HfZrPt2AlBi (I-4)

HfZrPt2AlBi was built from Zr2Pt2AlBi (I-42d) by replacing 50% of the Zr by Hf in an ordered pattern.

The geometry is from r2SCAN (VASP, 450 eV cutoff) under symmetry constraints. Single-point runs followed with the hybrid HSE06 (VASP). Values from PBEsol (VASP) and the machine-learned potential PET-MAD-S 1.6 follow a separate relaxation.

Computing times, on virtual CPUs of a shared Intel Xeon server
Method | k-points | One run
r2SCAN (VASP) | 6×6×6 | not given
r2SCAN (GPAW) | 6×6×6 | 36 min on 8 CPUs
PBEsol (VASP) | 6×6×6 | not given
mBJ (VASP) | 6×6×6 | not given
HLE17 (VASP) | 6×6×6 | not given
r2SCANh (VASP) | 3×3×3 | not given
HSE06 (VASP) | 3×3×3 | not given
PET-MAD-S 1.6 | n/a | under 1 s on 1 CPU
One run is the wall time to compute the 12-atom cell from scratch, at fixed geometry with those k-points, plus any analysis of its bands, orbitals and charges, which differs between methods.

Spin-orbit coupling is left out of the properties listed below, though the crystal holds Bi and Pt.

The crystal is tetragonal (I-4). Its primitive cell in POSCAR format:
HfZrPt2AlBi
1.0
-3.1733 3.1733 6.3307
3.1733 -3.1733 6.3307
3.1733 3.1733 -6.3307
Al Zr Hf Pt Bi
2 2 2 4 2
Direct
0.75 0.25 0.5
0 0 0
0.9953 0.4953 0.5
0.5047 0.0047 0.5
0.7549 0.7549 0
0.2451 0.2451 0
0.6443 0.623 0.5205
0.377 0.8975 0.0213
0.1025 0.1238 0.4795
0.8762 0.3557 0.9787
0.25 0.75 0.5
0.5 0.5 0

Property | r2SCAN | HSE06 | PBEsol | PET-MAD-S 1.6
Band gap (eV) | 1.05 | 1.23 | 0.92 | n/a
Formation energy (eV/atom) | −1.014 | n/a | −0.893 | −0.963
Volume per atom (Å³) | 21.25 | n/a | 20.88 | 21.31
Bulk modulus (GPa) | n/a | n/a | n/a | 129
Harmonic-mean electron mass (m_e) | 0.688 | n/a | 0.670 | n/a
Harmonic-mean hole mass (m_e) | 0.54 | n/a | 0.62 | n/a

In r2SCAN the gap is direct; the valence edge is mainly Zr d, Hf d and Pt p; the conduction edge is mainly Pt d and Hf d.

At 0 K, PET-MAD-S 1.6 finds no imaginary vibration at the zone centre.